Relaxed structures: TiSiC2

The amount of P in TiSiC2 was varied, by putting it in place of one C atom in cells of 64, 32 and 16 atoms. In each cell the atoms and the lattice relaxed.

TiSiC2 (P-4m2), relaxed in SOGGA (VASP):
{"group": "P-4m2", "cell": {"a": 3.171, "c": 4.6}, "sites": [["C", "2g", 0, 0.5, 0.23], ["Si", "1b", 0.5, 0.5, 0], ["Ti", "1d", 0, 0, 0.5]]}

TiSiC2 (P-4m2), relaxed in r2SCAN+D3(BJ) (our DFT code):
{"group": "P-4m2", "cell": {"a": 3.177, "c": 4.601}, "sites": [["C", "2g", 0, 0.5, 0.2287], ["Si", "1b", 0.5, 0.5, 0], ["Ti", "1d", 0, 0, 0.5]]}

TiSiC2 (P-4m2), relaxed in HSE06 (our DFT code):
{"group": "P-4m2", "cell": {"a": 3.18, "c": 4.608}, "sites": [["C", "2g", 0, 0.5, 0.2299], ["Si", "1b", 0.5, 0.5, 0], ["Ti", "1d", 0, 0, 0.5]]}

P substituting for C in TiSiC2 (P-4m2), 3.12% P, relaxed in r2SCAN (our DFT code):
{"group": "Imm2", "cell": {"a": 12.774, "b": 12.836, "c": 9.315}, "sites": [["C", "2a", 0, 0, 0.2416], ["C", "2b", 0, 0.5, 0.234], ["C", "2b", 0, 0.5, 0.7388], ["C", "4c", 0.2491, 0.5, 0.2376], ["C", "4c", 0.2498, 0.5, 0.7402], ["C", "4d", 0, 0.2525, 0.2405], ["C", "4d", 0, 0.2564, 0.7362], ["C", "8e", 0.1253, 0.3745, 0.0088], ["C", "8e", 0.1253, 0.1289, 0.0177], ["C", "8e", 0.1258, 0.3768, 0.509], ["C", "8e", 0.1267, 0.128, 0.5061], ["C", "8e", 0.2479, 0.2485, 0.7394], ["P", "2a", 0, 0, 0.7449], ["Si", "4d", 0, 0.1266, 0.1293], ["Si", "4d", 0, 0.1442, 0.6083], ["Si", "4d", 0, 0.3748, 0.1224], ["Si", "4d", 0, 0.379, 0.623], ["Si", "8e", 0.2481, 0.3736, 0.6282], ["Si", "8e", 0.2496, 0.3749, 0.1239], ["Ti", "4c", 0.1221, 0.5, 0.3712], ["Ti", "4c", 0.1245, 0.5, 0.8748], ["Ti", "4c", 0.1253, 0, 0.3753], ["Ti", "4c", 0.1441, 0, 0.8996], ["Ti", "8e", 0.1241, 0.2495, 0.8749], ["Ti", "8e", 0.1263, 0.2528, 0.3727]]}

P substituting for C in TiSiC2 (P-4m2), 3.12% P, relaxed in PBEsol (our DFT code):
{"group": "Imm2", "cell": {"a": 12.716, "b": 12.779, "c": 9.303}, "sites": [["C", "2a", 0, 0, 0.2425], ["C", "2b", 0, 0.5, 0.2337], ["C", "2b", 0, 0.5, 0.7395], ["C", "4c", 0.2489, 0.5, 0.2378], ["C", "4c", 0.2499, 0.5, 0.7407], ["C", "4d", 0, 0.2526, 0.2413], ["C", "4d", 0, 0.2566, 0.7367], ["C", "8e", 0.1252, 0.1291, 0.0175], ["C", "8e", 0.1252, 0.3744, 0.008], ["C", "8e", 0.1259, 0.377, 0.5084], ["C", "8e", 0.127, 0.1279, 0.5057], ["C", "8e", 0.2479, 0.2484, 0.7399], ["P", "2a", 0, 0, 0.7464], ["Si", "4d", 0, 0.1265, 0.1298], ["Si", "4d", 0, 0.1446, 0.6077], ["Si", "4d", 0, 0.3747, 0.1221], ["Si", "4d", 0, 0.3792, 0.6228], ["Si", "8e", 0.2481, 0.3737, 0.6284], ["Si", "8e", 0.2493, 0.375, 0.1239], ["Ti", "4c", 0.1218, 0.5, 0.3708], ["Ti", "4c", 0.1245, 0.5, 0.8747], ["Ti", "4c", 0.1254, 0, 0.3755], ["Ti", "4c", 0.1451, 0, 0.9002], ["Ti", "8e", 0.124, 0.2493, 0.8748], ["Ti", "8e", 0.1264, 0.2528, 0.3729]]}

P substituting for C in TiSiC2 (P-4m2), 3.12% P, relaxed in SOGGA (VASP):
{"group": "Imm2", "cell": {"a": 12.694, "b": 12.757, "c": 9.282}, "sites": [["C", "2a", 0, 0, 0.2427], ["C", "2b", 0, 0.5, 0.2332], ["C", "2b", 0, 0.5, 0.7394], ["C", "4c", 0.249, 0.5, 0.2379], ["C", "4c", 0.2499, 0.5, 0.7406], ["C", "4d", 0, 0.2528, 0.2415], ["C", "4d", 0, 0.2567, 0.7368], ["C", "8e", 0.125, 0.1294, 0.0176], ["C", "8e", 0.1253, 0.3744, 0.0077], ["C", "8e", 0.126, 0.3771, 0.5081], ["C", "8e", 0.1271, 0.1278, 0.5057], ["C", "8e", 0.2479, 0.2484, 0.7399], ["P", "2a", 0, 0, 0.7469], ["Si", "4d", 0, 0.1265, 0.1301], ["Si", "4d", 0, 0.1446, 0.6077], ["Si", "4d", 0, 0.3746, 0.1218], ["Si", "4d", 0, 0.3793, 0.6224], ["Si", "8e", 0.2481, 0.3736, 0.6285], ["Si", "8e", 0.2492, 0.375, 0.1239], ["Ti", "4c", 0.1217, 0.5, 0.3705], ["Ti", "4c", 0.1244, 0.5, 0.8746], ["Ti", "4c", 0.1255, 0, 0.3757], ["Ti", "4c", 0.1455, 0, 0.901], ["Ti", "8e", 0.1239, 0.2493, 0.8747], ["Ti", "8e", 0.1264, 0.2528, 0.3729]]}

P substituting for C in TiSiC2 (P-4m2), 3.12% P, relaxed in r2SCAN+D3(BJ) (our DFT code):
{"group": "Imm2", "cell": {"a": 12.724, "b": 12.787, "c": 9.283}, "sites": [["C", "2a", 0, 0, 0.2415], ["C", "2b", 0, 0.5, 0.2337], ["C", "2b", 0, 0.5, 0.7388], ["C", "4c", 0.2492, 0.5, 0.2374], ["C", "4c", 0.2498, 0.5, 0.7401], ["C", "4d", 0, 0.2525, 0.2405], ["C", "4d", 0, 0.2564, 0.7361], ["C", "8e", 0.1253, 0.3745, 0.0089], ["C", "8e", 0.1253, 0.129, 0.0179], ["C", "8e", 0.1258, 0.3769, 0.509], ["C", "8e", 0.1268, 0.1279, 0.5062], ["C", "8e", 0.2479, 0.2484, 0.7394], ["P", "2a", 0, 0, 0.7452], ["Si", "4d", 0, 0.1266, 0.1294], ["Si", "4d", 0, 0.1442, 0.6082], ["Si", "4d", 0, 0.3748, 0.1223], ["Si", "4d", 0, 0.379, 0.6229], ["Si", "8e", 0.2481, 0.3736, 0.6283], ["Si", "8e", 0.2496, 0.375, 0.1239], ["Ti", "4c", 0.1221, 0.5, 0.371], ["Ti", "4c", 0.1245, 0.5, 0.8748], ["Ti", "4c", 0.1254, 0, 0.3753], ["Ti", "4c", 0.1442, 0, 0.8998], ["Ti", "8e", 0.124, 0.2495, 0.8749], ["Ti", "8e", 0.1264, 0.2528, 0.3728]]}

P substituting for C in TiSiC2 (P-4m2), 3.12% P, relaxed in HSE06 (our DFT code):
{"group": "Imm2", "cell": {"a": 12.737, "b": 12.792, "c": 9.299}, "sites": [["C", "2a", 0, 0, 0.4898], ["C", "2a", 0, 0, 0.9848], ["C", "2b", 0, 0.5, 0.9921], ["C", "4c", 0.2489, 0, 0.9883], ["C", "4c", 0.2497, 0, 0.4911], ["C", "4d", 0, 0.2438, 0.4869], ["C", "4d", 0, 0.2477, 0.9911], ["C", "8e", 0.1252, 0.1256, 0.7583], ["C", "8e", 0.1255, 0.3713, 0.7671], ["C", "8e", 0.1257, 0.1232, 0.2585], ["C", "8e", 0.1268, 0.372, 0.2554], ["C", "8e", 0.2478, 0.2516, 0.4902], ["P", "2b", 0, 0.5, 0.4946], ["Si", "4d", 0, 0.121, 0.3733], ["Si", "4d", 0, 0.1252, 0.8725], ["Si", "4d", 0, 0.3557, 0.358], ["Si", "4d", 0, 0.3735, 0.8793], ["Si", "8e", 0.248, 0.1263, 0.3784], ["Si", "8e", 0.2496, 0.1251, 0.874], ["Ti", "4c", 0.122, 0, 0.1213], ["Ti", "4c", 0.1245, 0, 0.6249], ["Ti", "4c", 0.1253, 0.5, 0.125], ["Ti", "4c", 0.1442, 0.5, 0.6491], ["Ti", "8e", 0.1241, 0.2506, 0.6249], ["Ti", "8e", 0.1263, 0.2471, 0.1226]]}

P substituting for C in TiSiC2 (P-4m2), 6.25% P, spin-polarized, relaxed in r2SCAN (our DFT code):
{"group": "Fmm2", "cell": {"a": 12.799, "b": 12.908, "c": 9.4}, "sites": [["C", "4a", 0, 0, 0.9887], ["C", "8b", 0.25, 0.25, 0.4899], ["C", "8c", 0, 0.2461, 0.9874], ["C", "8d", 0.2486, 0, 0.989], ["C", "16e", 0.1255, 0.1275, 0.7658], ["C", "16e", 0.1278, 0.1278, 0.255], ["P", "4a", 0, 0, 0.4903], ["Si", "8c", 0, 0.1234, 0.8762], ["Si", "8c", 0, 0.1441, 0.3561], ["Si", "16e", 0.2494, 0.1263, 0.3775], ["Ti", "8d", 0.1229, 0, 0.1232], ["Ti", "8d", 0.1416, 0, 0.6463], ["Ti", "16e", 0.1252, 0.2471, 0.6229]]}

P substituting for C in TiSiC2 (P-4m2), 6.25% P, spin-polarized, relaxed in PBEsol (our DFT code):
{"group": "Fmm2", "cell": {"a": 12.734, "b": 12.847, "c": 9.392}, "sites": [["C", "4a", 0, 0, 0.9896], ["C", "8b", 0.25, 0.25, 0.4904], ["C", "8c", 0, 0.2461, 0.9883], ["C", "8d", 0.2486, 0, 0.9894], ["C", "16e", 0.1254, 0.1277, 0.7654], ["C", "16e", 0.1281, 0.1278, 0.2543], ["P", "4a", 0, 0, 0.4908], ["Si", "8c", 0, 0.1232, 0.8764], ["Si", "8c", 0, 0.1447, 0.3553], ["Si", "16e", 0.2494, 0.1261, 0.3776], ["Ti", "8d", 0.123, 0, 0.1232], ["Ti", "8d", 0.1421, 0, 0.6465], ["Ti", "16e", 0.1252, 0.2469, 0.6229]]}

P substituting for C in TiSiC2 (P-4m2), 6.25% P, spin-polarized, relaxed in SOGGA (VASP):
{"group": "Fmm2", "cell": {"a": 12.714, "b": 12.824, "c": 9.37}, "sites": [["C", "4a", 0, 0, 0.9897], ["C", "8b", 0.25, 0.25, 0.4903], ["C", "8c", 0, 0.2461, 0.9885], ["C", "8d", 0.2486, 0, 0.9894], ["C", "16e", 0.1253, 0.1278, 0.7655], ["C", "16e", 0.1283, 0.1277, 0.2542], ["P", "4a", 0, 0, 0.4903], ["Si", "8c", 0, 0.1231, 0.8765], ["Si", "8c", 0, 0.1449, 0.3549], ["Si", "16e", 0.2493, 0.1261, 0.3776], ["Ti", "8d", 0.123, 0, 0.1233], ["Ti", "8d", 0.1421, 0, 0.6468], ["Ti", "16e", 0.1252, 0.2469, 0.6228]]}

P substituting for C in TiSiC2 (P-4m2), 6.25% P, spin-polarized, relaxed in r2SCAN+D3(BJ) (our DFT code):
{"group": "Fmm2", "cell": {"a": 12.749, "b": 12.861, "c": 9.365}, "sites": [["C", "4a", 0, 0, 0.9886], ["C", "8b", 0.25, 0.25, 0.4898], ["C", "8c", 0, 0.2461, 0.9874], ["C", "8d", 0.2487, 0, 0.9889], ["C", "16e", 0.1255, 0.1276, 0.7659], ["C", "16e", 0.1279, 0.1278, 0.255], ["P", "4a", 0, 0, 0.4901], ["Si", "8c", 0, 0.1234, 0.8762], ["Si", "8c", 0, 0.1442, 0.3558], ["Si", "16e", 0.2494, 0.1263, 0.3775], ["Ti", "8d", 0.1229, 0, 0.1231], ["Ti", "8d", 0.1416, 0, 0.6467], ["Ti", "16e", 0.1252, 0.2471, 0.623]]}

P substituting for C in TiSiC2 (P-4m2), 12.5% P, spin-polarized, relaxed in r2SCAN (our DFT code):
16
Lattice="0 6.543 0 -6.4654 0 0 3.2327 3.2715 4.7522" pbc="T T T"
Si -1.616 1.433 0.173
Si -1.616 5.11 0.173
C -3.276 1.678 1.091
C 0.043 1.678 1.091
C -3.276 4.865 1.091
C 0.043 4.865 1.091
Ti -3.046 6.543 2.184
Ti -0.186 6.543 2.184
Ti -3.244 3.272 2.397
Ti 0.011 3.272 2.397
C -1.616 3.272 3.662
C 1.616 3.272 3.697
C -1.616 6.543 3.662
P 1.616 6.543 3.672
Si -1.616 4.936 4.727
Si -1.616 8.15 4.727

P substituting for C in TiSiC2 (P-4m2), 12.5% P, spin-polarized, relaxed in PBEsol (our DFT code) (doubtful):
16
Lattice="0 6.5072 0 -6.418 0 0 3.209 3.2536 4.7535" pbc="T T T"
Si -1.605 1.413 0.18
Si -1.605 5.094 0.18
C -3.254 1.667 1.093
C 0.045 1.667 1.093
C -3.254 4.84 1.093
C 0.045 4.84 1.093
Ti -3.037 6.507 2.194
Ti -0.172 6.507 2.194
Ti -3.22 3.254 2.395
Ti 0.011 3.254 2.395
C -1.605 3.254 3.656
C 1.605 3.254 3.692
C -1.605 6.507 3.652
P 1.605 6.507 3.679
Si -1.605 4.902 4.72
Si -1.605 8.112 4.72

P substituting for C in TiSiC2 (P-4m2), 12.5% P, spin-polarized, relaxed in SOGGA (VASP) (doubtful):
16
Lattice="0 6.4916 0 -6.4059 0 0 3.2029 3.2458 4.7455" pbc="T T T"
Si -1.601 1.405 0.184
Si -1.601 5.087 0.184
C -3.251 1.664 1.091
C 0.048 1.664 1.091
C -3.251 4.828 1.091
C 0.048 4.828 1.091
Ti -3.033 6.492 2.19
Ti -0.17 6.492 2.19
Ti -3.214 3.246 2.391
Ti 0.011 3.246 2.391
C -1.601 3.246 3.65
C -1.601 6.492 3.642
C 1.601 3.246 3.682
P 1.601 6.492 3.68
Si -1.601 4.89 4.708
Si -1.601 8.093 4.708

P substituting for C in TiSiC2 (P-4m2), 12.5% P, spin-polarized, relaxed in AM05 (ABINIT) (doubtful):
16
Lattice="0 6.5042 0 -6.4162 0 0 3.2081 3.2521 4.7544" pbc="T T T"
Si -1.604 1.408 0.183
Si -1.604 5.096 0.183
C -3.254 1.666 1.09
C 0.046 1.666 1.09
C -3.254 4.838 1.09
C 0.046 4.838 1.09
Ti -3.037 6.504 2.195
Ti -0.171 6.504 2.195
Ti -3.219 3.252 2.395
Ti 0.011 3.252 2.395
C -1.604 3.252 3.658
C 1.604 3.252 3.694
C -1.604 6.504 3.654
P 1.604 6.504 3.686
Si -1.604 4.9 4.719
Si -1.604 8.109 4.719

P substituting for C in TiSiC2 (P-4m2), 12.5% P, spin-polarized, relaxed in r2SCAN+D3(BJ) (our DFT code):
16
Lattice="0 6.5162 0 -6.4395 0 0 3.2198 3.2581 4.7361" pbc="T T T"
Si -1.61 1.427 0.173
Si -1.61 5.09 0.173
C -3.263 1.672 1.086
C 0.044 1.672 1.086
C -3.263 4.844 1.086
C 0.044 4.844 1.086
Ti -3.036 6.516 2.177
Ti -0.184 6.516 2.177
Ti -3.231 3.258 2.389
Ti 0.011 3.258 2.389
C -1.61 6.516 3.65
C -1.61 3.258 3.652
C 1.61 3.258 3.685
P 1.61 6.516 3.661
Si -1.61 4.915 4.71
Si -1.61 8.117 4.71
